Relaxed structures: Cu3N

In Cu3N, every Cu atom was replaced by Li, Na or Au. Each began in the structure of Cu3N, and the atoms and the lattice relaxed within its symmetry.

Cu3N (Pm-3m), relaxed in rev-vdW-DF2 (CP2K):
{"group": "Pm-3m", "cell": {"a": 3.833}, "sites": [["Cu", "3c", 0, 0.5, 0.5], ["N", "1b", 0.5, 0.5, 0.5]]}

Li3N (Pm-3m), relaxed in HISS (our DFT code):
{"group": "Pm-3m", "cell": {"a": 3.838}, "sites": [["Li", "3c", 0, 0.5, 0.5], ["N", "1b", 0.5, 0.5, 0.5]]}

Li3N (Pm-3m), relaxed in rev-vdW-DF2 (CP2K):
{"group": "Pm-3m", "cell": {"a": 3.888}, "sites": [["Li", "3c", 0, 0.5, 0.5], ["N", "1b", 0.5, 0.5, 0.5]]}

Na3N (Pm-3m), relaxed in HISS (our DFT code):
{"group": "Pm-3m", "cell": {"a": 4.687}, "sites": [["N", "1b", 0.5, 0.5, 0.5], ["Na", "3c", 0, 0.5, 0.5]]}

Na3N (Pm-3m), relaxed in rev-vdW-DF2 (CP2K):
{"group": "Pm-3m", "cell": {"a": 4.747}, "sites": [["N", "1b", 0.5, 0.5, 0.5], ["Na", "3c", 0, 0.5, 0.5]]}

Au3N (Pm-3m), relaxed in PBEsol (VASP):
{"group": "Pm-3m", "cell": {"a": 4.24}, "sites": [["Au", "3c", 0, 0.5, 0.5], ["N", "1b", 0.5, 0.5, 0.5]]}

Au3N (Pm-3m), relaxed in LDA (GPAW):
{"group": "Pm-3m", "cell": {"a": 4.233}, "sites": [["Au", "3c", 0, 0.5, 0.5], ["N", "1b", 0.5, 0.5, 0.5]]}

Au3N (Pm-3m), relaxed in HISS (our DFT code):
{"group": "Pm-3m", "cell": {"a": 4.264}, "sites": [["Au", "3c", 0, 0.5, 0.5], ["N", "1b", 0.5, 0.5, 0.5]]}

Au3N (Pm-3m), relaxed in HSE06 (our DFT code):
{"group": "Pm-3m", "cell": {"a": 4.28}, "sites": [["Au", "3c", 0, 0.5, 0.5], ["N", "1b", 0.5, 0.5, 0.5]]}

Au3N (Pm-3m), relaxed in rev-vdW-DF2 (CP2K):
{"group": "Pm-3m", "cell": {"a": 4.296}, "sites": [["Au", "3c", 0, 0.5, 0.5], ["N", "1b", 0.5, 0.5, 0.5]]}
